Crystal record: BaSrPt2P2 (P-3m1)

BaSrPt2P2 was built from BaSrPt2As2 (P-3m1; itself made from SrPtAs by substitution) by replacing As by P.

VASP relaxed the cell in PBEsol, with PBE PAW potentials (P, Sr_sv, Ba_sv, Pt), a 450 eV cutoff, Gaussian smearing of 0.1 eV. A copy was also relaxed with the machine-learned potential PET-OMat-S.

Computing times, on virtual CPUs of a shared server
Method | k-points | One run
PBEsol (VASP) | 10×10×4 | 3 min on 1 CPU
SCAN (VASP) | 10×10×4 | 5.4 min on 4 CPUs
PET-OMat-S | n/a | under 1 s on 1 CPU
One run is the wall time to compute the 6-atom cell from scratch, at fixed geometry with those k-points, plus any analysis of its bands, orbitals and charges, which differs between methods.

The density of states is a broadened average over interpolated bands, and can be 20% or more from the value at the Fermi level itself. The formation energy's elemental references include orthorhombic P.

The crystal is trigonal (P-3m1). Its primitive cell in POSCAR format:
BaSrPt2P2
1.0
2.0495 0 3.5499
2.0495 0 -3.5499
0 9.3193 0
P Sr Ba Pt
2 1 1 2
Direct
0.3333 0.6667 0.7411
0.6667 0.3333 0.2589
0 0 0.5
0 0 0
0.3333 0.6667 0.2619
0.6667 0.3333 0.7381

Method | Formation energy (eV/atom) | Volume per atom (Å³) | Bulk modulus (GPa) | Density of states within 0.4 eV of E_F (states/eV per atom)
PBEsol | −1.070 | 22.60 | n/a | 0.49
PET-OMat-S | −1.067 | 23.50 | 80 | n/a

It has no band gap in PBEsol, and the states at the Fermi level are mainly Pt d and P p.

At 0 K, PET-OMat-S finds no imaginary vibration in a supercell of 24 atoms.